Relaxed structures: Sr2SnO4

Biaxial strain was applied to Sr2SnO4 in the (001) plane. Positive strain is tensile. The atoms and the rest of the lattice relaxed, so that the only stress is the imposed one.

Sr2SnO4 (I4/mmm), -1.5% biaxial strain in the (001) plane, relaxed in PBE (Quantum ESPRESSO):
{"group": "I4/mmm", "cell": {"a": 4.058, "c": 12.784}, "sites": [["O", "4c", 0, 0.5, 0], ["O", "4e", 0, 0, 0.1643], ["Sn", "2a", 0, 0, 0], ["Sr", "4e", 0, 0, 0.3528]]}

Sr2SnO4 (I4/mmm), -0.75% biaxial strain in the (001) plane, relaxed in PBE (Quantum ESPRESSO):
{"group": "I4/mmm", "cell": {"a": 4.089, "c": 12.72}, "sites": [["O", "4c", 0, 0.5, 0], ["O", "4e", 0, 0, 0.1644], ["Sn", "2a", 0, 0, 0], ["Sr", "4e", 0, 0, 0.3533]]}

Sr2SnO4 (I4/mmm), +0.75% biaxial strain in the (001) plane, relaxed in PBE (Quantum ESPRESSO):
{"group": "I4/mmm", "cell": {"a": 4.15, "c": 12.597}, "sites": [["O", "4c", 0, 0.5, 0], ["O", "4e", 0, 0, 0.1648], ["Sn", "2a", 0, 0, 0], ["Sr", "4e", 0, 0, 0.3544]]}

Sr2SnO4 (I4/mmm), +1.5% biaxial strain in the (001) plane, relaxed in PBE (Quantum ESPRESSO):
{"group": "I4/mmm", "cell": {"a": 4.181, "c": 12.539}, "sites": [["O", "4c", 0, 0.5, 0], ["O", "4e", 0, 0, 0.1649], ["Sn", "2a", 0, 0, 0], ["Sr", "4e", 0, 0, 0.355]]}

Sr2SnO4 (I4/mmm), +1.5% biaxial strain in the (001) plane, other dimensions held, relaxed in PBE (Quantum ESPRESSO):
{"group": "I4/mmm", "cell": {"a": 4.181, "c": 12.657}, "sites": [["O", "4c", 0, 0.5, 0], ["O", "4e", 0, 0, 0.1643], ["Sn", "2a", 0, 0, 0], ["Sr", "4e", 0, 0, 0.3546]]}
